Relaxed structures: GeSc2Se2Te2

Films of GeSc2Se2Te2 with (100) faces were cut to different thicknesses. Each has the bulk's composition, and bare surfaces. Indices refer to the conventional cell of the ordered crystal (Imm2). The in-plane lattice was held at the bulk's, and all atoms relaxed.

The (100) surface of GeSc2Se2Te2 (Imm2), 5.6 Å film, relaxed in PBEsol (Quantum ESPRESSO):
14
Lattice="5.6896 0 0 0 11.1394 0 0 0 15.8025" pbc="T T F"
Te 2.845 8.57 5.91
Te 0 5.681 6.057
Ge 2.845 5.23 6.41
Se 2.845 2.601 6.582
Sc 0 8.504 6.712
Se 0 11.133 6.909
Sc 2.845 0.055 6.981
Sc 0 5.625 8.821
Se 2.845 5.563 8.894
Sc 2.845 2.934 9.09
Se 0 8.17 9.22
Ge 0 10.799 9.392
Te 2.845 0.112 9.746
Te 0 3 9.892

The (100) surface of GeSc2Se2Te2 (Imm2), 11.2 Å film, relaxed in PBEsol (Quantum ESPRESSO):
28
Lattice="5.6896 0 0 0 11.1394 0 0 0 21.4076" pbc="T T F"
Te 2.845 8.536 5.921
Te 0 5.688 6.203
Se 2.845 2.648 6.633
Ge 2.845 5.225 6.559
Se 0 11.127 6.61
Sc 2.845 0.112 6.705
Sc 0 8.477 6.788
Sc 0 5.642 9.004
Ge 0 0.012 9.135
Se 2.845 5.516 9.075
Sc 2.845 2.854 9.241
Se 0 8.262 9.312
Te 2.845 11.07 9.448
Te 0 2.806 9.508
Te 2.845 8.376 11.9
Te 0 5.5 11.96
Se 2.845 2.693 12.095
Sc 0 8.423 12.167
Ge 2.845 5.581 12.273
Se 0 11.086 12.333
Sc 2.845 0.072 12.404
Sc 2.845 2.908 14.62
Sc 0 5.682 14.702
Se 2.845 5.557 14.798
Se 0 8.218 14.775
Ge 0 10.795 14.849
Te 2.845 0.119 15.204
Te 0 2.967 15.487

The (100) surface of GeSc2Se2Te2 (Imm2), 14.0 Å film, relaxed in PBEsol (Quantum ESPRESSO):
35
Lattice="5.6896 0 0 0 11.1394 0 0 0 24.2102" pbc="T T F"
Te 2.845 8.521 5.91
Te 0 5.693 6.332
Se 0 11.135 6.524
Sc 2.845 0.132 6.552
Se 2.845 2.683 6.677
Ge 2.845 5.23 6.713
Sc 0 8.504 6.79
Ge 0 0.065 9.168
Sc 0 5.704 9.178
Sc 2.845 2.808 9.304
Se 2.845 5.511 9.28
Se 0 8.334 9.33
Te 2.845 10.986 9.287
Te 0 2.867 9.492
Sc 2.845 0.017 12.105
Se 2.845 2.638 12.105
Ge 2.845 5.24 12.105
Te 0 5.61 12.105
Te 2.845 8.294 12.105
Sc 0 8.482 12.105
Se 0 11.097 12.105
Te 0 2.867 14.718
Sc 2.845 2.808 14.906
Se 2.845 5.511 14.93
Se 0 8.334 14.88
Te 2.845 10.986 14.923
Ge 0 0.065 15.043
Sc 0 5.704 15.032
Sc 0 8.504 17.42
Se 2.845 2.683 17.533
Ge 2.845 5.23 17.497
Sc 2.845 0.132 17.659
Se 0 11.135 17.686
Te 0 5.693 17.878
Te 2.845 8.521 18.3
